ErFe3BC2 (P63/mmc)

The starting structure is that of TbAl3C3 (P63/mmc), with Tb replaced by Er, Al replaced by Fe, and the C on one of its sites replaced by B.

VASP relaxed the atoms and the lattice in PBE, with PBE PAW potentials (B, C, Fe_pv, Er_3), a 520 eV cutoff, Gaussian smearing of 0.1 eV and 9×9×2 k-points along the computed cell's own vectors. The spins are collinear and spin–orbit coupling is left out, so no moment has an orbital part. An atom's moment is the part within a sphere round it, so the atoms' moments needn't add up to the cell's. In a test, such moments on V to Ni lay typically 0.2 to 0.4 μB from measured ordered moments. In a test, a search of spin orders like the one below ended with antiparallel spins for three in four known antiferromagnets, and with parallel ones for seven in eight ferromagnets.

Computing times, on virtual CPUs of a shared server
Method | k-points | Work | Runs | Total CPU time
PBE (VASP) | 9×9×2 | 1 cell of 14 atoms, relaxed | 6 | 2.8 h
A total includes any relaxation, mostly from another method's geometry, and further runs for band edges, spin states, other properties or references, whose cells and meshes can differ.

The 4f electrons of Er are frozen in the core, as in Er³⁺, so no computed moment includes theirs. By Hund's rules the free ion has 9 μB, from spin and orbit together, and a crystal's field can lower that. The PBE formation energy is against the pure elements, each relaxed by the same method, and has no fitted corrections. In a test on known compounds, such values lay typically 0.05 eV per atom from measured enthalpies, and over 0.18 in one case of ten. It doesn't show whether the crystal is stable against other compounds.

Net spin moment of the 14-atom cell, without the 4f electrons of Er: PBE gives 5.16 μB
Formation energy: PBE gives −0.003 eV/atom
Volume: PBE gives 10.96 Å³ per atom

In PBE the state given has parallel spins, and no gap or one of under 0.1 eV. Its spins started with sizes of 3 μB on Fe. The crystal was first relaxed from a start with parallel spins, and two other patterns of signs were then tried at that geometry. The first state is the one given. The nearest other had antiparallel spins that cancel, and lay 2 meV per atom of Fe above it. So small a difference leaves the true order open. The relaxation kept the symmetry of the atoms and their starting spins. Any distortions of under 0.02 Å were then averaged out.

The crystal is hexagonal (P63/mmc). Its 14-atom cell in fractional coordinates:
a, b, c = 3.317, 3.317, 16.104 Å; α, β, γ = 90°, 90°, 120°
B 0.3333 0.6667 0.25
B 0.6667 0.3333 0.75
C 0.6667 0.3333 0.1095
C 0.6667 0.3333 0.3905
C 0.3333 0.6667 0.6095
C 0.3333 0.6667 0.8905
Fe 0.3333 0.6667 0.1337
Fe 0.6667 0.3333 0.25
Fe 0.3333 0.6667 0.3663
Fe 0.6667 0.3333 0.6337
Fe 0.3333 0.6667 0.75
Fe 0.6667 0.3333 0.8663
Er 0 0 0
Er 0 0 0.5

Spin moments in μB, without the 4f electrons of Er, in the same order of atoms:
PBE: −0.10 −0.10 −0.05 −0.05 −0.05 −0.05 0.78 1.17 0.78 0.78 1.17 0.78 0.05 0.05